Relaxed structures: ZnSnO3

In ZnSnO3, every Sn atom was replaced by Ge, Hf or W. Each began in the structure of ZnSnO3, and the atoms and the lattice relaxed within its symmetry.

ZnGeO3 (R3c), relaxed in PBE (VASP):
{"group": "R3c", "cell": {"a": 5.096, "c": 13.283}, "sites": [["Ge", "6a", 0, 0, 0.4984], ["O", "18b", 0.013, 0.3868, 0.7605], ["Zn", "6a", 0, 0, 0.2215]]}

ZnWO3 (R-3c), relaxed in PBE (VASP):
{"group": "R-3c", "cell": {"a": 5.454, "c": 12.783}, "sites": [["O", "18e", 0, 0.3722, 0.75], ["W", "6b", 0, 0, 0], ["Zn", "6a", 0, 0, 0.25]]}

ZnGeO3 (R3c), held on the lattice of ZnSnO3, relaxed in PBE (VASP):
{"group": "R3c", "cell": {"a": 5.35, "c": 14.224}, "sites": [["Ge", "6a", 0, 0, 0.0148], ["O", "18b", 0.0461, 0.3424, 0.5642], ["Zn", "6a", 0, 0, 0.2912]]}
